Relaxed structures: CsMg3ZnPAs2

Biaxial strain was applied to CsMg3ZnPAs2 in the (010) plane. Positive strain is tensile. Indices refer to the conventional cell of the ordered crystal (Pmm2). On the tetragonal axes of the simpler crystal in which Mg and Zn aren't told apart, (010) is of the type {100}. The atoms and the rest of the lattice relaxed, so that the only stress is the imposed one.

CsMg3ZnPAs2 (Pmm2), relaxed in PBEsol (VASP):
{"group": "Pmm2", "cell": {"a": 4.256, "b": 4.41, "c": 10.5}, "sites": [["As", "1d", 0.5, 0.5, 0.2125], ["As", "1d", 0.5, 0.5, 0.781], ["Cs", "1a", 0, 0, 0.9992], ["Mg", "1b", 0, 0.5, 0.3532], ["Mg", "1c", 0.5, 0, 0.342], ["Mg", "1c", 0.5, 0, 0.6489], ["P", "1a", 0, 0, 0.5005], ["Zn", "1b", 0, 0.5, 0.6562]]}

CsMg3ZnPAs2 (Pmm2), relaxed in GAM (VASP):
{"group": "Pmm2", "cell": {"a": 4.322, "b": 4.469, "c": 11.052}, "sites": [["As", "1d", 0.5, 0.5, 0.2213], ["As", "1d", 0.5, 0.5, 0.773], ["Cs", "1a", 0, 0, 0.0024], ["Mg", "1b", 0, 0.5, 0.3567], ["Mg", "1c", 0.5, 0, 0.347], ["Mg", "1c", 0.5, 0, 0.6408], ["P", "1a", 0, 0, 0.497], ["Zn", "1b", 0, 0.5, 0.6552]]}

CsMg3ZnPAs2 (Pmm2), -0.5% biaxial strain in the (010) plane, relaxed in r2SCAN (VASP):
{"group": "Pmm2", "cell": {"a": 4.254, "b": 4.436, "c": 10.631}, "sites": [["As", "1d", 0.5, 0.5, 0.2188], ["As", "1d", 0.5, 0.5, 0.7756], ["Cs", "1a", 0, 0, 0.9997], ["Mg", "1b", 0, 0.5, 0.355], ["Mg", "1c", 0.5, 0, 0.3432], ["Mg", "1c", 0.5, 0, 0.6467], ["P", "1a", 0, 0, 0.4994], ["Zn", "1b", 0, 0.5, 0.655]]}

CsMg3ZnPAs2 (Pmm2), -0.5% biaxial strain in the (010) plane, relaxed in PBEsol (VASP):
{"group": "Pmm2", "cell": {"a": 4.235, "b": 4.419, "c": 10.447}, "sites": [["As", "1d", 0.5, 0.5, 0.2113], ["As", "1d", 0.5, 0.5, 0.7821], ["Cs", "1a", 0, 0, 0.9991], ["Mg", "1b", 0, 0.5, 0.3534], ["Mg", "1c", 0.5, 0, 0.341], ["Mg", "1c", 0.5, 0, 0.6497], ["P", "1a", 0, 0, 0.5004], ["Zn", "1b", 0, 0.5, 0.6565]]}

CsMg3ZnPAs2 (Pmm2), -0.5% biaxial strain in the (010) plane, relaxed in GAM (VASP):
{"group": "Pmm2", "cell": {"a": 4.3, "b": 4.476, "c": 10.995}, "sites": [["As", "1d", 0.5, 0.5, 0.2202], ["As", "1d", 0.5, 0.5, 0.774], ["Cs", "1a", 0, 0, 0.0022], ["Mg", "1b", 0, 0.5, 0.3567], ["Mg", "1c", 0.5, 0, 0.3463], ["Mg", "1c", 0.5, 0, 0.6414], ["P", "1a", 0, 0, 0.497], ["Zn", "1b", 0, 0.5, 0.6556]]}

CsMg3ZnPAs2 (Pmm2), -1% biaxial strain in the (010) plane, relaxed in r2SCAN (VASP):
{"group": "Pmm2", "cell": {"a": 4.233, "b": 4.445, "c": 10.578}, "sites": [["As", "1d", 0.5, 0.5, 0.2177], ["As", "1d", 0.5, 0.5, 0.7766], ["Cs", "1a", 0, 0, 0.9996], ["Mg", "1b", 0, 0.5, 0.3552], ["Mg", "1c", 0.5, 0, 0.3422], ["Mg", "1c", 0.5, 0, 0.6475], ["P", "1a", 0, 0, 0.4993], ["Zn", "1b", 0, 0.5, 0.6553]]}

CsMg3ZnPAs2 (Pmm2), -1% biaxial strain in the (010) plane, relaxed in PBEsol (VASP):
{"group": "Pmm2", "cell": {"a": 4.214, "b": 4.427, "c": 10.394}, "sites": [["As", "1d", 0.5, 0.5, 0.2102], ["As", "1d", 0.5, 0.5, 0.7832], ["Cs", "1a", 0, 0, 0.999], ["Mg", "1b", 0, 0.5, 0.3536], ["Mg", "1c", 0.5, 0, 0.3399], ["Mg", "1c", 0.5, 0, 0.6504], ["P", "1a", 0, 0, 0.5003], ["Zn", "1b", 0, 0.5, 0.6567]]}

CsMg3ZnPAs2 (Pmm2), -1% biaxial strain in the (010) plane, relaxed in GAM (VASP):
{"group": "Pmm2", "cell": {"a": 4.279, "b": 4.482, "c": 10.94}, "sites": [["As", "1d", 0.5, 0.5, 0.2191], ["As", "1d", 0.5, 0.5, 0.7751], ["Cs", "1a", 0, 0, 0.002], ["Mg", "1b", 0, 0.5, 0.3567], ["Mg", "1c", 0.5, 0, 0.3456], ["Mg", "1c", 0.5, 0, 0.642], ["P", "1a", 0, 0, 0.497], ["Zn", "1b", 0, 0.5, 0.6559]]}

CsMg3ZnPAs2 (Pmm2), -1.5% biaxial strain in the (010) plane, relaxed in r2SCAN (VASP):
{"group": "Pmm2", "cell": {"a": 4.211, "b": 4.453, "c": 10.524}, "sites": [["As", "1d", 0.5, 0.5, 0.2166], ["As", "1d", 0.5, 0.5, 0.7777], ["Cs", "1a", 0, 0, 0.9995], ["Mg", "1b", 0, 0.5, 0.3554], ["Mg", "1c", 0.5, 0, 0.3412], ["Mg", "1c", 0.5, 0, 0.6481], ["P", "1a", 0, 0, 0.4992], ["Zn", "1b", 0, 0.5, 0.6556]]}

CsMg3ZnPAs2 (Pmm2), -1.5% biaxial strain in the (010) plane, relaxed in PBEsol (VASP):
{"group": "Pmm2", "cell": {"a": 4.193, "b": 4.437, "c": 10.342}, "sites": [["As", "1d", 0.5, 0.5, 0.2091], ["As", "1d", 0.5, 0.5, 0.7842], ["Cs", "1a", 0, 0, 0.999], ["Mg", "1b", 0, 0.5, 0.3538], ["Mg", "1c", 0.5, 0, 0.3389], ["Mg", "1c", 0.5, 0, 0.6512], ["P", "1a", 0, 0, 0.5002], ["Zn", "1b", 0, 0.5, 0.6569]]}

CsMg3ZnPAs2 (Pmm2), -1.5% biaxial strain in the (010) plane, relaxed in GAM (VASP):
{"group": "Pmm2", "cell": {"a": 4.257, "b": 4.49, "c": 10.885}, "sites": [["As", "1d", 0.5, 0.5, 0.2182], ["As", "1d", 0.5, 0.5, 0.7761], ["Cs", "1a", 0, 0, 0.0018], ["Mg", "1b", 0, 0.5, 0.3569], ["Mg", "1c", 0.5, 0, 0.3448], ["Mg", "1c", 0.5, 0, 0.6424], ["P", "1a", 0, 0, 0.4969], ["Zn", "1b", 0, 0.5, 0.6563]]}

CsMg3ZnPAs2 (Pmm2), -1.5% biaxial strain in the (010) plane, other dimensions held, relaxed in r2SCAN (VASP):
{"group": "Pmm2", "cell": {"a": 4.211, "b": 4.429, "c": 10.524}, "sites": [["As", "1d", 0.5, 0.5, 0.2161], ["As", "1d", 0.5, 0.5, 0.7782], ["Cs", "1a", 0, 0, 0.9994], ["Mg", "1b", 0, 0.5, 0.3548], ["Mg", "1c", 0.5, 0, 0.3416], ["Mg", "1c", 0.5, 0, 0.6483], ["P", "1a", 0, 0, 0.4994], ["Zn", "1b", 0, 0.5, 0.6556]]}

CsMg3ZnPAs2 (Pmm2), -1.5% biaxial strain in the (010) plane, other dimensions held, relaxed in PBEsol (VASP):
{"group": "Pmm2", "cell": {"a": 4.193, "b": 4.41, "c": 10.342}, "sites": [["As", "1d", 0.5, 0.5, 0.2085], ["As", "1d", 0.5, 0.5, 0.785], ["Cs", "1a", 0, 0, 0.9987], ["Mg", "1b", 0, 0.5, 0.3531], ["Mg", "1c", 0.5, 0, 0.3392], ["Mg", "1c", 0.5, 0, 0.6513], ["P", "1a", 0, 0, 0.5004], ["Zn", "1b", 0, 0.5, 0.6572]]}

CsMg3ZnPAs2 (Pmm2), -1.5% biaxial strain in the (010) plane, other dimensions held, relaxed in GAM (VASP):
{"group": "Pmm2", "cell": {"a": 4.257, "b": 4.469, "c": 10.885}, "sites": [["As", "1d", 0.5, 0.5, 0.2178], ["As", "1d", 0.5, 0.5, 0.7765], ["Cs", "1a", 0, 0, 0.0016], ["Mg", "1b", 0, 0.5, 0.3565], ["Mg", "1c", 0.5, 0, 0.345], ["Mg", "1c", 0.5, 0, 0.6425], ["P", "1a", 0, 0, 0.4971], ["Zn", "1b", 0, 0.5, 0.6563]]}
